Crystal record: Ca2ZnO2Cl2 (I4/mmm)

This crystal was modelled from Ca2CuO2Cl2 (I4/mmm) by replacing Cu by Zn.

Structure relaxed by PBEsol in the program VASP. Also run on that structure: MS2 (VASP). Relaxed separately: the machine-learned potential SevenNet-0.

Computing times, on virtual CPUs of a shared server
Method | k-points | One run
PBEsol (VASP) | 10×10×10 | 1.8 min on 2 CPUs
MS2 (VASP) | 10×10×10 | 8.1 min on 4 CPUs
SevenNet-0 | n/a | under 1 s on 1 CPU
One run is the wall time to compute the 7-atom cell from scratch, at fixed geometry with those k-points, plus any analysis of its bands, orbitals and charges, which differs between methods.

A machine-learned potential finds that this structure, once disturbed, distorts and gains at least 12 meV per atom.

Tetragonal, I4/mmm (No. 139), with a = 3.950 Å, c = 14.402 Å
O 4c (0, 1/2, 0)
Cl 4e (0, 0, 0.1840)
Ca 4e (0, 0, 0.3952)
Zn 2a (0, 0, 0)

Property | Method and value
Band gap (eV) | PBEsol gives 1.89, MS2 gives 2.19
Formation energy (eV/atom) | PBEsol gives −2.301
Volume per atom (Å³) | PBEsol gives 16.05, SevenNet-0 gives 16.79
Bulk modulus (GPa) | SevenNet-0 gives 63
Harmonic-mean hole mass (m_e) | PBEsol gives 0.70

In PBEsol the gap is indirect; the valence edge is mainly O p and Zn d; the conduction edge is mainly Ca d and Zn s.

At 0 K, SevenNet-0 finds it unstable, with imaginary vibration in a supercell of 28 atoms (down to 143i cm⁻¹).